Relaxed structures: Ca2RhPd3Ge4

One point defect at a time was put into Ca2RhPd3Ge4: Rh vacancy; Rh interstitial. The perfect cell has 40 atoms. Its lattice was held, and the atoms relaxed.

Ca2RhPd3Ge4 (P-4m2), relaxed in r2SCAN:
{"group": "P-4m2", "cell": {"a": 4.143, "c": 10.703}, "sites": [["Ca", "2g", 0, 0.5, 0.2532], ["Ge", "1c", 0.5, 0.5, 0.5], ["Ge", "1d", 0, 0, 0.5], ["Ge", "2g", 0, 0.5, 0.871], ["Pd", "1b", 0.5, 0.5, 0], ["Pd", "2g", 0, 0.5, 0.64], ["Rh", "1a", 0, 0, 0]]}

Ca2RhPd3Ge4 (P-4m2), relaxed in PBEsol:
{"group": "P-4m2", "cell": {"a": 4.108, "c": 10.679}, "sites": [["Ca", "2g", 0, 0.5, 0.2521], ["Ge", "1c", 0.5, 0.5, 0.5], ["Ge", "1d", 0, 0, 0.5], ["Ge", "2g", 0, 0.5, 0.8698], ["Pd", "1b", 0.5, 0.5, 0], ["Pd", "2g", 0, 0.5, 0.6401], ["Rh", "1a", 0, 0, 0]]}

A neutral Rh vacancy in Ca2RhPd3Ge4 (P-4m2), 40-atom cell, relaxed in r2SCAN:
{"group": "I-4m2", "cell": {"a": 8.286, "c": 21.407}, "sites": [["Ca", "8i", 0, 0.2507, 0.6255], ["Ca", "8i", 0, 0.251, 0.1241], ["Ge", "2c", 0, 0.5, 0.25], ["Ge", "2d", 0, 0.5, 0.75], ["Ge", "4e", 0, 0, 0.2494], ["Ge", "8h", 0.2486, 0.2514, 0.75], ["Ge", "8i", 0, 0.2464, 0.4349], ["Ge", "8i", 0, 0.2519, 0.9393], ["Pd", "8g", 0.2475, 0.2475, 0.5], ["Pd", "8i", 0, 0.2479, 0.8224], ["Pd", "8i", 0, 0.2497, 0.3188], ["Rh", "2b", 0, 0, 0.5], ["Rh", "4f", 0, 0.5, 0.001]]}

A neutral Rh vacancy in Ca2RhPd3Ge4 (P-4m2), 40-atom cell, relaxed in PBEsol:
{"group": "I-4m2", "cell": {"a": 8.217, "c": 21.358}, "sites": [["Ca", "8i", 0, 0.2515, 0.6246], ["Ca", "8i", 0, 0.2518, 0.1241], ["Ge", "2c", 0, 0.5, 0.25], ["Ge", "2d", 0, 0.5, 0.75], ["Ge", "4e", 0, 0, 0.249], ["Ge", "8h", 0.248, 0.252, 0.75], ["Ge", "8i", 0, 0.2467, 0.4342], ["Ge", "8i", 0, 0.2484, 0.9395], ["Pd", "8g", 0.2469, 0.2469, 0.5], ["Pd", "8i", 0, 0.2481, 0.8229], ["Pd", "8i", 0, 0.249, 0.3188], ["Rh", "2b", 0, 0, 0.5], ["Rh", "4f", 0, 0.5, 0.0009]]}

A neutral Rh interstitial in Ca2RhPd3Ge4 (P-4m2), 40-atom cell, relaxed in r2SCAN:
41
Lattice="0 8.2861 0 -8.2861 0 0 4.143 4.143 10.7034" pbc="T T T"
Rh -4.143 4.093 0.039
Ge -6.156 8.236 1.322
Ge -2.13 8.236 1.322
Ge -6.261 4.093 1.396
Ge -2.025 4.093 1.396
Ca 0 1.623 2.646
Ca -4.143 1.952 2.634
Ca -4.143 6.233 2.634
Ca 0 6.562 2.646
Rh 0 4.093 2.818
Pd -5.811 4.093 3.884
Pd -2.475 4.093 3.884
Pd -6.148 8.236 3.862
Pd -2.138 8.236 3.862
Ge 0 4.093 5.235
Ge -6.174 6.169 5.357
Ge -2.112 6.169 5.357
Ge -4.143 8.236 5.41
Ge 0 8.236 5.368
Ge -6.174 10.303 5.357
Ge -2.112 10.303 5.357
Ge -4.143 4.093 5.654
Pd 0 6.121 6.787
Pd 0 10.35 6.787
Pd -4.143 6.241 6.915
Pd -4.143 10.23 6.915
Ca -2.067 4.093 8.015
Ca 2.067 4.093 8.015
Ca -2.043 8.236 8.024
Ca 2.043 8.236 8.024
Ge -4.143 6.177 9.334
Ge 0 6.193 9.285
Ge -4.143 10.294 9.334
Ge 0 10.278 9.285
Rh 0 12.379 10.617
Pd -2.058 6.171 10.682
Pd 2.058 6.171 10.682
Rh -4.143 8.236 10.668
Pd -2.058 10.3 10.682
Pd 2.058 10.3 10.682
Rh -4.143 12.379 10.682

A neutral Rh interstitial in Ca2RhPd3Ge4 (P-4m2), 40-atom cell, relaxed in PBEsol:
41
Lattice="0 8.2167 0 -8.2167 0 0 4.1084 4.1084 10.6791" pbc="T T T"
Rh -4.108 4.058 0.036
Ge -6.102 8.167 1.328
Ge -2.115 8.167 1.328
Ge -6.2 4.058 1.41
Ge -2.017 4.058 1.41
Ca 0 1.608 2.616
Ca -4.108 1.929 2.608
Ca -4.108 6.188 2.608
Ca 0 6.509 2.616
Rh 0 4.058 2.837
Pd -6.1 8.167 3.844
Pd -2.117 8.167 3.844
Pd -5.737 4.058 3.868
Pd -2.48 4.058 3.868
Ge 0 4.058 5.241
Ge -6.126 6.113 5.339
Ge -2.091 6.113 5.339
Ge 0 8.167 5.347
Ge -6.126 10.22 5.339
Ge -2.091 10.22 5.339
Ge -4.108 8.167 5.383
Ge -4.108 4.058 5.668
Pd 0 6.074 6.779
Pd 0 10.259 6.779
Pd -4.108 6.202 6.903
Pd -4.108 10.131 6.903
Ca -2.05 4.058 8.012
Ca 2.05 4.058 8.012
Ca -2.025 8.167 8.016
Ca 2.025 8.167 8.016
Ge -4.108 6.129 9.306
Ge 0 6.144 9.25
Ge -4.108 10.204 9.306
Ge 0 10.189 9.25
Rh 0 12.275 10.588
Pd -2.041 6.121 10.659
Pd 2.041 6.121 10.659
Rh -4.108 8.167 10.665
Pd -2.041 10.212 10.659
Pd 2.041 10.212 10.659
Rh -4.108 12.275 10.656
